Relaxed structures: GeSi4C5

Biaxial strain was applied to GeSi4C5 in the (0001) plane. Positive strain is tensile. Indices refer to the conventional cell of the ordered crystal (P3m1). The atoms and the rest of the lattice relaxed, so that the only stress is the imposed one.

GeSi4C5 (P3m1), -0.5% biaxial strain in the (0001) plane, relaxed in PBEsol (VASP):
{"group": "P3m1", "cell": {"a": 3.093, "c": 12.741}, "sites": [["C", "1a", 0, 0, 0.0442], ["C", "1a", 0, 0, 0.4529], ["C", "1b", "1/3", "2/3", 0.2559], ["C", "1b", "1/3", "2/3", 0.8476], ["C", "1c", "2/3", "1/3", 0.6502], ["Ge", "1a", 0, 0, 0.2], ["Si", "1a", 0, 0, 0.6011], ["Si", "1b", "1/3", "2/3", 0.4037], ["Si", "1b", "1/3", "2/3", 0.9959], ["Si", "1c", "2/3", "1/3", 0.7985]]}

GeSi4C5 (P3m1), +0.5% biaxial strain in the (0001) plane, relaxed in PBEsol (VASP):
{"group": "P3m1", "cell": {"a": 3.125, "c": 12.714}, "sites": [["C", "1a", 0, 0, 0.0439], ["C", "1a", 0, 0, 0.4526], ["C", "1b", "1/3", "2/3", 0.2556], ["C", "1b", "1/3", "2/3", 0.8474], ["C", "1c", "2/3", "1/3", 0.65], ["Ge", "1a", 0, 0, 0.2004], ["Si", "1a", 0, 0, 0.6014], ["Si", "1b", "1/3", "2/3", 0.4039], ["Si", "1b", "1/3", "2/3", 0.9962], ["Si", "1c", "2/3", "1/3", 0.7987]]}

GeSi4C5 (P3m1), +1% biaxial strain in the (0001) plane, relaxed in PBEsol (VASP):
{"group": "P3m1", "cell": {"a": 3.14, "c": 12.701}, "sites": [["C", "1a", 0, 0, 0.0438], ["C", "1a", 0, 0, 0.4525], ["C", "1b", "1/3", "2/3", 0.2555], ["C", "1b", "1/3", "2/3", 0.8473], ["C", "1c", "2/3", "1/3", 0.6498], ["Ge", "1a", 0, 0, 0.2005], ["Si", "1a", 0, 0, 0.6015], ["Si", "1b", "1/3", "2/3", 0.404], ["Si", "1b", "1/3", "2/3", 0.9963], ["Si", "1c", "2/3", "1/3", 0.7988]]}

GeSi4C5 (P3m1), +1% biaxial strain in the (0001) plane, other dimensions held, relaxed in PBEsol (VASP):
{"group": "P3m1", "cell": {"a": 3.14, "c": 12.726}, "sites": [["C", "1a", 0, 0, 0.0438], ["C", "1a", 0, 0, 0.4526], ["C", "1b", "1/3", "2/3", 0.2555], ["C", "1b", "1/3", "2/3", 0.8473], ["C", "1c", "2/3", "1/3", 0.6499], ["Ge", "1a", 0, 0, 0.2005], ["Si", "1a", 0, 0, 0.6014], ["Si", "1b", "1/3", "2/3", 0.4039], ["Si", "1b", "1/3", "2/3", 0.9962], ["Si", "1c", "2/3", "1/3", 0.7988]]}
